Relaxed structures: Mg7MnAs4

In Mg7MnAs4 at 1 GPa, every Mg atom was replaced by Cu, Zn or Ag. Each began in the structure of Mg7MnAs4, and the atoms and the lattice relaxed at 1 GPa within its symmetry.

Cu7MnAs4 (P-42m), at 1 GPa, spin-polarized, relaxed in PBE (VASP):
{"group": "P-42m", "cell": {"a": 5.952, "c": 5.555}, "sites": [["As", "4n", 0.2708, 0.2708, 0.2556], ["Cu", "1d", 0.5, 0.5, 0], ["Cu", "2e", 0, 0.5, 0], ["Cu", "2f", 0, 0.5, 0.5], ["Cu", "2g", 0, 0, 0.2484], ["Mn", "1b", 0.5, 0.5, 0.5]]}

Zn7MnAs4 (P-42m), at 1 GPa, spin-polarized, relaxed in PBE (VASP):
{"group": "P-42m", "cell": {"a": 5.561, "c": 7.557}, "sites": [["As", "4n", 0.2889, 0.2889, 0.2721], ["Mn", "1b", 0.5, 0.5, 0.5], ["Zn", "1d", 0.5, 0.5, 0], ["Zn", "2e", 0, 0.5, 0], ["Zn", "2f", 0, 0.5, 0.5], ["Zn", "2g", 0, 0, 0.1624]]}

Ag7MnAs4 (P-42m), at 1 GPa, spin-polarized, relaxed in PBE (VASP):
{"group": "P-42m", "cell": {"a": 6.33, "c": 6.202}, "sites": [["Ag", "1d", 0.5, 0.5, 0], ["Ag", "2e", 0, 0.5, 0], ["Ag", "2f", 0, 0.5, 0.5], ["Ag", "2g", 0, 0, 0.2518], ["As", "4n", 0.2805, 0.2805, 0.2694], ["Mn", "1b", 0.5, 0.5, 0.5]]}
